Orthorhombic GdMn4Fe2Sn6 from first principles

The starting structure is that of ErMn4Fe2Sn6 (Cmm2), with Er replaced by Gd.

VASP relaxed the atoms and the lattice in PBE+U, with PBE PAW potentials (Mn_pv, Fe_pv, Sn_d, Gd), a 520 eV cutoff, Gaussian smearing of 0.1 eV, U = 6 eV on Gd f and 6×6×3 k-points along the computed cell's own vectors. The spins are collinear and spin–orbit coupling is left out, so no moment has an orbital part. An atom's moment is the part within a sphere round it, so the atoms' moments needn't add up to the cell's. In a test, such moments on V to Ni lay typically 0.2 to 0.4 μB from measured ordered moments. In a test, a search of spin orders like the one below ended with antiparallel spins for three in four known antiferromagnets, and with parallel ones for seven in eight ferromagnets.

Computing times, on virtual CPUs of a shared Intel Xeon server
Method | k-points | Work | Runs | Total CPU time
PBE+U (VASP) | 6×6×3 | 1 cell of 13 atoms, relaxed | 4 | 4.6 h
A total includes any relaxation, mostly from another method's geometry, and further runs for band edges, spin states, other properties or references, whose cells and meshes can differ.

The PBE+U formation energy is against the pure elements, each relaxed by the same method, and has no fitted corrections. In a test on known compounds, such values lay typically 0.05 eV per atom from measured enthalpies, and over 0.18 in one case of ten. It doesn't show whether the crystal is stable against other compounds.

The crystal is orthorhombic (Cmm2). Its 13-atom cell in extended XYZ format, in Å:
13
Lattice="2.7289 -4.7503 0 2.7289 4.7503 0 0 0 9.0067" pbc="T T T"
Mn 0 0 2.233
Mn 1.364 -2.375 6.773
Mn 1.364 2.375 6.773
Mn 0 0 6.775
Fe 1.364 -2.375 2.235
Fe 1.364 2.375 2.235
Sn 2.729 3.155 9.002
Sn 2.729 -3.155 9.002
Sn 2.729 3.161 4.5
Sn 2.729 -3.161 4.5
Sn 2.729 0 3.035
Sn 2.729 0 5.981
Gd 2.729 0 0.002

Spin moments in μB, in the same order of atoms:
PBE+U: 2.91 2.42 2.42 2.54 2.28 2.28 −0.12 −0.12 −0.12 −0.12 −0.09 −0.12 −7.05

Property | Method and value
Net spin moment of the 13-atom cell | PBE+U gives 6.59 μB
Formation energy | PBE+U gives −0.114 eV/atom
Volume | PBE+U gives 17.96 Å³ per atom

In PBE+U the state given has antiparallel spins that don't cancel, and no gap or one of under 0.1 eV. Its spins started with sizes of 4 μB on Mn, 3 μB on Fe and 7 μB on Gd. The crystal was first relaxed from a start with the spin of Gd opposed to those of the 3d metals, and two other patterns of signs were then tried at that geometry. The first state is the one given. The nearest other had parallel spins, with a net moment of 20.72 μB for this cell, and lay 26 meV per atom of Fe, Gd or Mn above it. An order that wasn't tried may lie lower. The relaxation kept the symmetry of the atoms and their starting spins. Any distortions of under 0.02 Å were then averaged out.